Relaxed structures: Pt3Pd2Zn4

Films of Pt3Pd2Zn4 with (11-20) faces were cut to different thicknesses. Each has the bulk's composition, and bare surfaces. Indices refer to the conventional cell of the ordered crystal (P-3m1). The in-plane lattice was held at the bulk's, and all atoms relaxed.

Pt3Pd2Zn4 (P-3m1), relaxed in PBEsol:
{"group": "P-3m1", "cell": {"a": 4.264, "c": 8.011}, "sites": [["Pd", "2d", "1/3", "2/3", 0.214], ["Pt", "1a", 0, 0, 0], ["Pt", "2d", "1/3", "2/3", 0.5772], ["Zn", "2c", 0, 0, 0.3355], ["Zn", "2d", "1/3", "2/3", 0.8923]]}

Pt3Pd2Zn4 (P-3m1), relaxed in r2SCAN+D3(BJ)-ATM:
{"group": "P-3m1", "cell": {"a": 4.274, "c": 8.044}, "sites": [["Pd", "2d", "1/3", "2/3", 0.2129], ["Pt", "1a", 0, 0, 0], ["Pt", "2d", "1/3", "2/3", 0.5779], ["Zn", "2c", 0, 0, 0.3352], ["Zn", "2d", "1/3", "2/3", 0.892]]}

The (11-20) surface of Pt3Pd2Zn4 (P-3m1), 4.3 Å film, relaxed in r2SCAN:
18
Lattice="8.0674 0 0 0 7.419 0 0 0 15.1322" pbc="T T F"
Zn 0.835 1.254 6.374
Zn 2.557 3.59 6.434
Zn 5.51 3.829 6.434
Zn 7.232 6.165 6.374
Pd 6.291 1.285 6.506
Pd 1.776 6.134 6.506
Pt 3.363 1.144 6.653
Pt 0 3.71 6.659
Pt 4.705 6.275 6.653
Pt 0 0 8.473
Pt 4.705 2.566 8.479
Pt 3.363 4.853 8.479
Pd 1.776 2.425 8.627
Pd 6.291 4.995 8.627
Zn 5.51 0.12 8.698
Zn 2.557 7.299 8.698
Zn 7.232 2.456 8.758
Zn 0.835 4.963 8.758

The (11-20) surface of Pt3Pd2Zn4 (P-3m1), 4.3 Å film, relaxed in PBEsol:
18
Lattice="8.0106 0 0 0 7.386 0 0 0 15.1322" pbc="T T F"
Zn 0.83 1.255 6.361
Zn 2.566 3.608 6.416
Zn 5.444 3.778 6.416
Zn 7.181 6.131 6.361
Pd 6.227 1.258 6.541
Pd 1.784 6.128 6.541
Pt 3.355 1.147 6.638
Pt 4.656 6.239 6.638
Pt 0 3.693 6.682
Pt 0 0 8.45
Pt 4.656 2.546 8.494
Pt 3.355 4.84 8.494
Pd 1.784 2.435 8.592
Pd 6.227 4.951 8.592
Zn 5.444 0.085 8.716
Zn 2.566 7.301 8.716
Zn 7.181 2.438 8.771
Zn 0.83 4.948 8.771

The (11-20) surface of Pt3Pd2Zn4 (P-3m1), 4.3 Å film, relaxed in r2SCAN+D3(BJ)-ATM:
18
Lattice="8.0438 0 0 0 7.4025 0 0 0 15.1322" pbc="T T F"
Zn 0.834 1.253 6.373
Zn 2.561 3.597 6.436
Zn 5.483 3.806 6.436
Zn 7.21 6.15 6.373
Pd 6.27 1.276 6.51
Pd 1.774 6.127 6.51
Pt 3.359 1.15 6.639
Pt 4.685 6.253 6.639
Pt 0 3.701 6.66
Pt 0 0 8.472
Pt 4.685 2.552 8.493
Pt 3.359 4.851 8.493
Pd 1.774 2.426 8.622
Pd 6.27 4.977 8.622
Zn 5.483 0.105 8.696
Zn 2.561 7.298 8.696
Zn 7.21 2.449 8.759
Zn 0.834 4.954 8.759

The (11-20) surface of Pt3Pd2Zn4 (P-3m1), 6.4 Å film, relaxed in r2SCAN:
27
Lattice="8.0674 0 0 0 7.419 0 0 0 17.2643" pbc="T T F"
Zn 0.849 1.249 6.382
Zn 7.219 6.17 6.382
Pd 6.309 1.223 6.542
Zn 2.631 3.679 6.508
Zn 5.436 3.74 6.508
Pd 1.758 6.196 6.542
Pt 3.398 1.194 6.56
Pt 0 3.71 6.584
Pt 4.669 6.226 6.56
Pt 0 0 8.632
Zn 5.394 0.041 8.632
Pd 1.717 2.407 8.632
Pt 4.645 2.504 8.632
Zn 7.182 2.459 8.632
Pt 3.422 4.915 8.632
Zn 0.885 4.96 8.632
Pd 6.351 5.012 8.632
Zn 2.673 7.378 8.632
Pt 3.398 1.194 10.704
Pd 6.309 1.223 10.722
Pt 0 3.71 10.68
Pd 1.758 6.196 10.722
Pt 4.669 6.226 10.704
Zn 2.631 3.679 10.756
Zn 5.436 3.74 10.756
Zn 0.849 1.249 10.883
Zn 7.219 6.17 10.883

The (11-20) surface of Pt3Pd2Zn4 (P-3m1), 6.4 Å film, relaxed in PBEsol:
27
Lattice="8.0106 0 0 0 7.386 0 0 0 17.2643" pbc="T T F"
Zn 0.84 1.243 6.39
Zn 7.171 6.143 6.39
Zn 2.623 3.675 6.496
Zn 5.388 3.711 6.496
Pt 3.388 1.192 6.565
Pd 6.25 1.211 6.563
Pt 0 3.693 6.594
Pd 1.761 6.175 6.563
Pt 4.622 6.194 6.565
Pt 0 0 8.632
Zn 5.347 0.03 8.632
Pd 1.725 2.408 8.632
Zn 7.141 2.448 8.632
Pt 4.609 2.494 8.632
Zn 0.869 4.938 8.632
Pt 3.402 4.892 8.632
Pd 6.285 4.978 8.632
Zn 2.664 7.356 8.632
Pt 3.388 1.192 10.7
Pd 6.25 1.211 10.701
Pt 0 3.693 10.67
Pd 1.761 6.175 10.701
Pt 4.622 6.194 10.7
Zn 2.623 3.675 10.768
Zn 5.388 3.711 10.768
Zn 0.84 1.243 10.875
Zn 7.171 6.143 10.875

The (11-20) surface of Pt3Pd2Zn4 (P-3m1), 6.4 Å film, relaxed in r2SCAN+D3(BJ)-ATM:
27
Lattice="8.0438 0 0 0 7.4025 0 0 0 17.2643" pbc="T T F"
Zn 0.846 1.247 6.386
Zn 7.198 6.156 6.386
Pd 6.29 1.218 6.547
Zn 2.627 3.675 6.508
Zn 5.416 3.727 6.508
Pd 1.754 6.185 6.547
Pt 3.392 1.194 6.56
Pt 0 3.701 6.585
Pt 4.652 6.208 6.56
Pt 0 0 8.632
Zn 5.376 0.036 8.632
Pd 1.716 2.405 8.632
Pt 4.632 2.497 8.632
Zn 7.164 2.454 8.632
Zn 0.88 4.948 8.632
Pt 3.412 4.905 8.632
Pd 6.328 4.998 8.632
Zn 2.668 7.367 8.632
Pt 3.392 1.194 10.705
Pd 6.29 1.218 10.717
Pt 0 3.701 10.679
Pd 1.754 6.185 10.717
Pt 4.652 6.208 10.705
Zn 2.627 3.675 10.757
Zn 5.416 3.727 10.757
Zn 0.846 1.247 10.878
Zn 7.198 6.156 10.878

The (11-20) surface of Pt3Pd2Zn4 (P-3m1), 8.5 Å film, relaxed in r2SCAN:
36
Lattice="8.0674 0 0 0 7.419 0 0 0 19.3965" pbc="T T F"
Zn 0.852 1.261 6.361
Zn 7.215 6.158 6.361
Zn 2.636 3.689 6.492
Zn 5.432 3.73 6.492
Pt 3.394 1.194 6.562
Pd 6.308 1.211 6.555
Pt 0 3.71 6.565
Pd 1.76 6.208 6.555
Pt 4.673 6.225 6.562
Pt 0 0 8.584
Pd 1.716 2.433 8.627
Pt 4.653 2.49 8.618
Zn 7.2 2.484 8.639
Zn 0.868 4.935 8.639
Pt 3.414 4.929 8.618
Pd 6.352 4.986 8.627
Zn 5.383 0.026 8.671
Zn 2.685 7.393 8.671
Zn 2.685 3.684 10.725
Zn 5.383 3.735 10.725
Zn 0.868 1.226 10.758
Pt 3.414 1.22 10.778
Pd 6.352 1.277 10.769
Pt 0 3.71 10.813
Pd 1.716 6.142 10.769
Pt 4.653 6.199 10.778
Zn 7.2 6.194 10.758
Pt 0 0 12.832
Pd 1.76 2.498 12.842
Pt 4.673 2.516 12.834
Pt 3.394 4.903 12.834
Pd 6.308 4.921 12.842
Zn 5.432 0.02 12.905
Zn 2.636 7.399 12.905
Zn 7.215 2.448 13.035
Zn 0.852 4.971 13.035

The (11-20) surface of Pt3Pd2Zn4 (P-3m1), 8.5 Å film, relaxed in PBEsol:
36
Lattice="8.0106 0 0 0 7.386 0 0 0 19.3965" pbc="T T F"
Zn 0.838 1.253 6.364
Zn 7.172 6.133 6.364
Zn 2.629 3.682 6.483
Zn 5.382 3.704 6.483
Pt 3.378 1.185 6.572
Pd 6.244 1.202 6.583
Pt 0 3.693 6.59
Pd 1.766 6.184 6.583
Pt 4.633 6.201 6.572
Pt 0 0 8.58
Pd 1.72 2.426 8.617
Pt 4.612 2.477 8.621
Pt 3.399 4.909 8.621
Pd 6.291 4.96 8.617
Zn 5.339 0.022 8.683
Zn 7.153 2.471 8.657
Zn 0.857 4.915 8.657
Zn 2.671 7.364 8.683
Zn 0.857 1.222 10.74
Zn 2.671 3.671 10.713
Zn 5.339 3.715 10.713
Zn 7.153 6.164 10.74
Pt 3.399 1.216 10.776
Pd 6.291 1.267 10.779
Pt 0 3.693 10.816
Pd 1.72 6.119 10.779
Pt 4.612 6.17 10.776
Pt 0 0 12.806
Pd 1.766 2.491 12.814
Pt 4.633 2.508 12.825
Pt 3.378 4.879 12.825
Pd 6.244 4.895 12.814
Zn 5.382 0.011 12.914
Zn 2.629 7.375 12.914
Zn 7.172 2.44 13.032
Zn 0.838 4.946 13.032

The (11-20) surface of Pt3Pd2Zn4 (P-3m1), 8.5 Å film, relaxed in r2SCAN+D3(BJ)-ATM:
36
Lattice="8.0438 0 0 0 7.4025 0 0 0 19.3965" pbc="T T F"
Zn 0.85 1.258 6.367
Zn 7.194 6.144 6.367
Zn 2.633 3.686 6.493
Zn 5.411 3.717 6.493
Pt 3.388 1.195 6.565
Pd 6.289 1.207 6.56
Pt 0 3.701 6.57
Pd 1.755 6.195 6.56
Pt 4.656 6.208 6.565
Pt 0 0 8.587
Pd 1.714 2.429 8.629
Pt 4.639 2.484 8.623
Zn 7.18 2.478 8.642
Zn 0.863 4.924 8.642
Pt 3.404 4.918 8.623
Pd 6.33 4.973 8.629
Zn 5.366 0.024 8.671
Zn 2.678 7.378 8.671
Zn 2.678 3.677 10.725
Zn 5.366 3.726 10.725
Zn 0.863 1.223 10.754
Pt 3.404 1.217 10.773
Pd 6.33 1.272 10.767
Pt 0 3.701 10.809
Pd 1.714 6.131 10.767
Pt 4.639 6.186 10.773
Zn 7.18 6.179 10.754
Pt 0 0 12.827
Pd 1.755 2.494 12.836
Pt 4.656 2.507 12.832
Pt 3.388 4.896 12.832
Pd 6.289 4.909 12.836
Zn 5.411 0.016 12.903
Zn 2.633 7.387 12.903
Zn 7.194 2.443 13.03
Zn 0.85 4.959 13.03
